Relaxed structures: Sr2Cu3InGe4

In Sr2Cu3InGe4, one In atom in 4 was replaced by Ga or Hg. All runs used one cell of 40 atoms, in which the atoms and the lattice relaxed.

Sr2Cu3InGe4 (P-4m2), relaxed in r2SCAN:
{"group": "P-4m2", "cell": {"a": 4.279, "c": 10.781}, "sites": [["Cu", "1a", 0, 0, 0], ["Cu", "2g", 0, 0.5, 0.622], ["Ge", "1c", 0.5, 0.5, 0.5], ["Ge", "1d", 0, 0, 0.5], ["Ge", "2g", 0, 0.5, 0.8494], ["In", "1b", 0.5, 0.5, 0], ["Sr", "2g", 0, 0.5, 0.2629]]}

Sr2Cu3InGe4 (P-4m2), relaxed in PBEsol:
{"group": "P-4m2", "cell": {"a": 4.245, "c": 10.681}, "sites": [["Cu", "1a", 0, 0, 0], ["Cu", "2g", 0, 0.5, 0.6222], ["Ge", "1c", 0.5, 0.5, 0.5], ["Ge", "1d", 0, 0, 0.5], ["Ge", "2g", 0, 0.5, 0.8485], ["In", "1b", 0.5, 0.5, 0], ["Sr", "2g", 0, 0.5, 0.2626]]}

Sr2Cu3InGe4 (P-4m2), relaxed in HISS:
{"group": "P-4m2", "cell": {"a": 4.228, "c": 11.055}, "sites": [["Cu", "1a", 0, 0, 0], ["Cu", "2g", 0, 0.5, 0.6284], ["Ge", "1c", 0.5, 0.5, 0.5], ["Ge", "1d", 0, 0, 0.5], ["Ge", "2g", 0, 0.5, 0.8515], ["In", "1b", 0.5, 0.5, 0], ["Sr", "2g", 0, 0.5, 0.2614]]}

Sr2Cu3InGe4 (P-4m2), relaxed in HSE06:
{"group": "P-4m2", "cell": {"a": 4.255, "c": 11.038}, "sites": [["Cu", "1a", 0, 0, 0], ["Cu", "2g", 0, 0.5, 0.6268], ["Ge", "1c", 0.5, 0.5, 0.5], ["Ge", "1d", 0, 0, 0.5], ["Ge", "2g", 0, 0.5, 0.8506], ["In", "1b", 0.5, 0.5, 0], ["Sr", "2g", 0, 0.5, 0.2615]]}

Ga substituting for In in Sr2Cu3InGe4 (P-4m2), 1 in 4, relaxed in r2SCAN:
{"group": "I-4m2", "cell": {"a": 8.529, "c": 21.462}, "sites": [["Cu", "8g", 0.2486, 0.2486, 0], ["Cu", "8i", 0, 0.2493, 0.1875], ["Cu", "8i", 0, 0.2495, 0.6892], ["Ga", "2a", 0, 0, 0], ["Ge", "2c", 0, 0.5, 0.25], ["Ge", "2d", 0, 0.5, 0.75], ["Ge", "4e", 0, 0, 0.2498], ["Ge", "8h", 0.249, 0.251, 0.25], ["Ge", "8i", 0, 0.2414, 0.0722], ["Ge", "8i", 0, 0.2497, 0.5755], ["In", "2b", 0, 0, 0.5], ["In", "4f", 0, 0.5, 0.5002], ["Sr", "8i", 0, 0.2496, 0.8694], ["Sr", "8i", 0, 0.2515, 0.3695]]}

Ga substituting for In in Sr2Cu3InGe4 (P-4m2), 1 in 4, relaxed in PBEsol:
{"group": "I-4m2", "cell": {"a": 8.468, "c": 21.243}, "sites": [["Cu", "8g", 0.2486, 0.2486, 0], ["Cu", "8i", 0, 0.2495, 0.1873], ["Cu", "8i", 0, 0.2495, 0.6891], ["Ga", "2a", 0, 0, 0], ["Ge", "2c", 0, 0.5, 0.25], ["Ge", "2d", 0, 0.5, 0.75], ["Ge", "4e", 0, 0, 0.2497], ["Ge", "8h", 0.249, 0.251, 0.25], ["Ge", "8i", 0, 0.2413, 0.0726], ["Ge", "8i", 0, 0.2498, 0.5758], ["In", "2b", 0, 0, 0.5], ["In", "4f", 0, 0.5, 0], ["Sr", "8i", 0, 0.2497, 0.8696], ["Sr", "8i", 0, 0.2515, 0.3697]]}

Ga substituting for In in Sr2Cu3InGe4 (P-4m2), 1 in 4, relaxed in HSE06:
{"group": "I-4m2", "cell": {"a": 8.482, "c": 21.983}, "sites": [["Cu", "8g", 0.2484, 0.2484, 0], ["Cu", "8i", 0, 0.249, 0.1852], ["Cu", "8i", 0, 0.2495, 0.6866], ["Ga", "2a", 0, 0, 0], ["Ge", "2c", 0, 0.5, 0.25], ["Ge", "2d", 0, 0.5, 0.75], ["Ge", "4e", 0, 0, 0.2498], ["Ge", "8h", 0.2491, 0.2509, 0.25], ["Ge", "8i", 0, 0.2416, 0.0719], ["Ge", "8i", 0, 0.2497, 0.5748], ["In", "2b", 0, 0, 0.5], ["In", "4f", 0, 0.5, 0.5001], ["Sr", "8i", 0, 0.2501, 0.87], ["Sr", "8i", 0, 0.2514, 0.3702]]}

Hg substituting for In in Sr2Cu3InGe4 (P-4m2), 1 in 4, relaxed in r2SCAN:
{"group": "I-4m2", "cell": {"a": 8.573, "c": 21.446}, "sites": [["Cu", "8g", 0.2489, 0.2489, 0.5], ["Cu", "8i", 0, 0.2502, 0.1891], ["Cu", "8i", 0, 0.2504, 0.689], ["Ge", "2c", 0, 0.5, 0.25], ["Ge", "2d", 0, 0.5, 0.75], ["Ge", "4e", 0, 0, 0.2497], ["Ge", "8h", 0.2493, 0.2507, 0.75], ["Ge", "8i", 0, 0.249, 0.0747], ["Ge", "8i", 0, 0.2503, 0.5752], ["Hg", "2a", 0, 0, 0], ["In", "2b", 0, 0, 0.5], ["In", "4f", 0, 0.5, 0.0007], ["Sr", "8i", 0, 0.2486, 0.87], ["Sr", "8i", 0, 0.2499, 0.3684]]}

Hg substituting for In in Sr2Cu3InGe4 (P-4m2), 1 in 4, relaxed in PBEsol:
{"group": "I-4m2", "cell": {"a": 8.505, "c": 21.246}, "sites": [["Cu", "8g", 0.2492, 0.2492, 0.5], ["Cu", "8i", 0, 0.2502, 0.1889], ["Cu", "8i", 0, 0.2502, 0.689], ["Ge", "2c", 0, 0.5, 0.25], ["Ge", "2d", 0, 0.5, 0.75], ["Ge", "4e", 0, 0, 0.2497], ["Ge", "8h", 0.2496, 0.2504, 0.75], ["Ge", "8i", 0, 0.2483, 0.075], ["Ge", "8i", 0, 0.2504, 0.5757], ["Hg", "2a", 0, 0, 0], ["In", "2b", 0, 0, 0.5], ["In", "4f", 0, 0.5, 0.0008], ["Sr", "8i", 0, 0.2489, 0.8699], ["Sr", "8i", 0, 0.2501, 0.3687]]}

Hg substituting for In in Sr2Cu3InGe4 (P-4m2), 1 in 4, relaxed in HISS:
{"group": "I-4m2", "cell": {"a": 8.487, "c": 21.936}, "sites": [["Cu", "8g", 0.2499, 0.2499, 0.5], ["Cu", "8i", 0, 0.25, 0.1861], ["Cu", "8i", 0, 0.2507, 0.686], ["Ge", "2c", 0, 0.5, 0.25], ["Ge", "2d", 0, 0.5, 0.75], ["Ge", "4e", 0, 0, 0.2499], ["Ge", "8h", 0.249, 0.251, 0.75], ["Ge", "8i", 0, 0.2489, 0.0735], ["Ge", "8i", 0, 0.2501, 0.5741], ["Hg", "2a", 0, 0, 0], ["In", "2b", 0, 0, 0.5], ["In", "4f", 0, 0.5, 0.0004], ["Sr", "8i", 0, 0.2487, 0.8708], ["Sr", "8i", 0, 0.25, 0.3692]]}

Hg substituting for In in Sr2Cu3InGe4 (P-4m2), 1 in 4, relaxed in HSE06:
{"group": "I-4m2", "cell": {"a": 8.553, "c": 21.842}, "sites": [["Cu", "8g", 0.2496, 0.2496, 0.5], ["Cu", "8i", 0, 0.2501, 0.1872], ["Cu", "8i", 0, 0.2506, 0.687], ["Ge", "2c", 0, 0.5, 0.25], ["Ge", "2d", 0, 0.5, 0.75], ["Ge", "4e", 0, 0, 0.2498], ["Ge", "8h", 0.249, 0.251, 0.75], ["Ge", "8i", 0, 0.2487, 0.074], ["Ge", "8i", 0, 0.2502, 0.5745], ["Hg", "2a", 0, 0, 0], ["In", "2b", 0, 0, 0.5], ["In", "4f", 0, 0.5, 0.0006], ["Sr", "8i", 0, 0.2488, 0.8707], ["Sr", "8i", 0, 0.2499, 0.369]]}
